Crystal record: Gd3RhZn2 (P4/mmm)

This crystal was built from Y3RhZn2 (P4/mmm) by replacing Y by Gd.

How was it computed?
We optimised the atoms and lattice with plane-wave PBEsol in our DFT code, keeping the symmetry. We then ran PBEsol+U (VASP; U = 6 eV on Gd f) on the result. For comparison we relaxed it with the hybrid HSE06 (our DFT code).

Computing times, on virtual CPUs of a shared AMD EPYC server
Method | k-points | One run
PBEsol (our DFT code) | 10×10×4 | 78 s on 1 CPU
PBEsol+U (VASP) | 10×10×4 | not given
r2SCAN (our DFT code) | 10×10×4 | 76 s on 1 CPU
HSE06 (our DFT code) | 8×8×3 | 1.8 min on 8 CPUs
One run is the wall time to compute the 6-atom cell from scratch, at fixed geometry with those k-points, plus any analysis of its bands, orbitals and charges, which differs between methods.

PBEsol: Without U the 4f levels lie too near the Fermi level. HSE06: An open 4f shell can settle in one of several states, which need not be the lowest. PBEsol+U: An open 4f shell can settle in one of several states. HSE06 tends to make a metal's bands too wide and its moments too large, so a GGA is often nearer to measurement. The density of states is a broadened average over interpolated bands, and can be 20% or more from the value at the Fermi level itself. Bulk Gd3RhZn2 was computed with parallel spins. At its relaxed geometry under PBEsol, the lower of two antiparallel starts ends within 15 meV per magnetic atom, so the true order is left open.

Where are the atoms?
The crystal is tetragonal (P4/mmm). Its primitive cell in extended XYZ format, in Å:
6
Lattice="3.505 0 0 0 3.505 0 0 0 10.4303" pbc="T T T"
Zn 1.753 1.753 1.764
Zn 1.753 1.753 8.666
Gd 0 0 0
Gd 0 0 3.597
Gd 0 0 6.834
Rh 1.753 1.753 5.215

What does the calculation predict?
Formation energy (eV/atom): PBEsol gives −0.484, HSE06 gives −0.502
Spin moment per atom (μB): PBEsol gives 3.62, HSE06 gives 3.71, PBEsol+U gives 3.67
Volume per atom (Å³): PBEsol gives 21.36, HSE06 gives 22.67
Bulk modulus (GPa): PBEsol gives 75, HSE06 gives 69
Density of states at E_F (states/eV per atom): PBEsol gives 0.74, HSE06 gives 0.53, PBEsol+U gives 0.66
Shear modulus (GPa): PBEsol gives 30, HSE06 gives 14

It has no band gap in PBEsol. It has none in HSE06 either.

What is known of its stability?
At 0 K, PBEsol finds no imaginary vibration at the zone centre.